Crystal record: Al2PCl2Br (P2/m)

This crystal was derived from Sc2PCl2Br (P2/m; itself made from GaTeCl by substitution) by replacing Sc by Al.

Structure relaxed by PBE+D3(BJ) in a DFT program. Also run on that structure: the hybrid HSE06. Relaxed separately: the machine-learned potential PET-OMat-S+D3(BJ).

Computing times, on virtual CPUs of a shared Intel Xeon (Granite Rapids) server
Method | k-points | One run
PBE+D3(BJ) | 5×7×2 | 59 s on 1 CPU
r2SCAN+rVV10 | 5×7×2 | 58 s on 1 CPU
HSE06 | 3×4×1 | 2.3 min on 1 CPU
PET-OMat-S+D3(BJ) | n/a | under 1 s on 1 CPU
One run is the wall time to compute the 12-atom cell from scratch, at fixed geometry with those k-points, plus any analysis of its bands, orbitals and charges, which differs between methods.

An atom moved by 1.6 Å as the cell relaxed, so its bonds may not be those that it was built with. The cell's proportions changed by 34% as it relaxed. The HSE06 k-mesh misses a band edge, which was reached by a step of 0.35 eV along the PBE+D3(BJ) bands. The formation energy's elemental references include the Br2 molecule and orthorhombic P.

Property | Method and value
Band gap (eV) | PBE+D3(BJ) gives 1.92, HSE06 gives 2.72
Formation energy (eV/atom) | PBE+D3(BJ) gives −1.075, PET-OMat-S+D3(BJ) gives −1.158
Volume per atom (Å³) | PBE+D3(BJ) gives 26.35, PET-OMat-S+D3(BJ) gives 26.18
Bulk modulus (GPa) | PBE+D3(BJ) gives 14, PET-OMat-S+D3(BJ) gives 14

In PBE+D3(BJ) the gap is direct; the valence edge is mainly P p.

At 0 K, PBE+D3(BJ) finds no imaginary vibration at the zone centre.

The crystal is monoclinic (P2/m). Its primitive cell in POSCAR format:
Al2PCl2Br
1.0
6.5939 0 1.0421
0 3.7455 0
2.3478 0 13.1734
P Cl Al Br
2 4 4 2
Direct
0.9557 0 0.8759
0.0443 0 0.1241
0.4245 0.5 0.896
0.7261 0 0.6422
0.5755 0.5 0.104
0.2739 0 0.3578
0.2543 0.5 0.0756
0.985 0 0.7009
0.015 0 0.2991
0.7457 0.5 0.9244
0.2172 0.5 0.6141
0.7828 0.5 0.3859